Relaxed structures: Ca2SiO4

A uniaxial stress strained Ca2SiO4 along [110]. Positive strain is tensile. The atoms and the rest of the lattice relaxed, so that the only stress is the imposed one.

Ca2SiO4 (I4/mmm), +0.8% uniaxial strain along [110], relaxed in r2SCAN:
{"group": "Fmmm", "cell": {"a": 5.044, "b": 5.084, "c": 11.605}, "sites": [["Ca", "8i", 0, 0, 0.354], ["O", "8e", 0.25, 0.25, 0], ["O", "8i", 0, 0, 0.1553], ["Si", "4a", 0, 0, 0]]}

Ca2SiO4 (I4/mmm), +0.8% uniaxial strain along [110], relaxed in PBEsol:
{"group": "Fmmm", "cell": {"a": 5.041, "b": 5.083, "c": 11.547}, "sites": [["Ca", "8i", 0, 0, 0.3539], ["O", "8e", 0.25, 0.25, 0], ["O", "8i", 0, 0, 0.1562], ["Si", "4a", 0, 0, 0]]}

Ca2SiO4 (I4/mmm), +0.8% uniaxial strain along [110], relaxed in r2SCAN+D4:
{"group": "Fmmm", "cell": {"a": 5.031, "b": 5.072, "c": 11.581}, "sites": [["Ca", "8i", 0, 0, 0.3539], ["O", "8e", 0.25, 0.25, 0], ["O", "8i", 0, 0, 0.1556], ["Si", "4a", 0, 0, 0]]}

Ca2SiO4 (I4/mmm), +1.6% uniaxial strain along [110], relaxed in r2SCAN:
{"group": "Fmmm", "cell": {"a": 5.044, "b": 5.125, "c": 11.573}, "sites": [["Ca", "8i", 0, 0, 0.3542], ["O", "8e", 0.25, 0.25, 0], ["O", "8i", 0, 0, 0.1552], ["Si", "4a", 0, 0, 0]]}

Ca2SiO4 (I4/mmm), +1.6% uniaxial strain along [110], relaxed in PBEsol:
{"group": "Fmmm", "cell": {"a": 5.041, "b": 5.123, "c": 11.516}, "sites": [["Ca", "8i", 0, 0, 0.3541], ["O", "8e", 0.25, 0.25, 0], ["O", "8i", 0, 0, 0.1561], ["Si", "4a", 0, 0, 0]]}

Ca2SiO4 (I4/mmm), +1.6% uniaxial strain along [110], relaxed in r2SCAN+D4:
{"group": "Fmmm", "cell": {"a": 5.032, "b": 5.112, "c": 11.549}, "sites": [["Ca", "8i", 0, 0, 0.3541], ["O", "8e", 0.25, 0.25, 0], ["O", "8i", 0, 0, 0.1555], ["Si", "4a", 0, 0, 0]]}

Ca2SiO4 (I4/mmm), +2.4% uniaxial strain along [110], relaxed in r2SCAN:
{"group": "Fmmm", "cell": {"a": 5.045, "b": 5.165, "c": 11.541}, "sites": [["Ca", "8i", 0, 0, 0.3544], ["O", "8e", 0.25, 0.25, 0], ["O", "8i", 0, 0, 0.1552], ["Si", "4a", 0, 0, 0]]}

Ca2SiO4 (I4/mmm), +2.4% uniaxial strain along [110], relaxed in PBEsol:
{"group": "Fmmm", "cell": {"a": 5.041, "b": 5.163, "c": 11.486}, "sites": [["Ca", "8i", 0, 0, 0.3543], ["O", "8e", 0.25, 0.25, 0], ["O", "8i", 0, 0, 0.1561], ["Si", "4a", 0, 0, 0]]}

Ca2SiO4 (I4/mmm), +2.4% uniaxial strain along [110], relaxed in r2SCAN+D4:
{"group": "Fmmm", "cell": {"a": 5.032, "b": 5.152, "c": 11.518}, "sites": [["Ca", "8i", 0, 0, 0.3543], ["O", "8e", 0.25, 0.25, 0], ["O", "8i", 0, 0, 0.1555], ["Si", "4a", 0, 0, 0]]}

Ca2SiO4 (I4/mmm), +2.4% uniaxial strain along [110], other dimensions held, relaxed in r2SCAN:
{"group": "Fmmm", "cell": {"a": 5.044, "b": 5.165, "c": 11.639}, "sites": [["Ca", "8i", 0, 0, 0.3545], ["O", "8e", 0.25, 0.25, 0], ["O", "8i", 0, 0, 0.1547], ["Si", "4a", 0, 0, 0]]}

Ca2SiO4 (I4/mmm), +2.4% uniaxial strain along [110], other dimensions held, relaxed in PBEsol:
{"group": "Fmmm", "cell": {"a": 5.042, "b": 5.163, "c": 11.578}, "sites": [["Ca", "8i", 0, 0, 0.3543], ["O", "8e", 0.25, 0.25, 0], ["O", "8i", 0, 0, 0.1556], ["Si", "4a", 0, 0, 0]]}

Ca2SiO4 (I4/mmm), +2.4% uniaxial strain along [110], other dimensions held, relaxed in r2SCAN+D4:
{"group": "Fmmm", "cell": {"a": 5.031, "b": 5.152, "c": 11.614}, "sites": [["Ca", "8i", 0, 0, 0.3543], ["O", "8e", 0.25, 0.25, 0], ["O", "8i", 0, 0, 0.155], ["Si", "4a", 0, 0, 0]]}
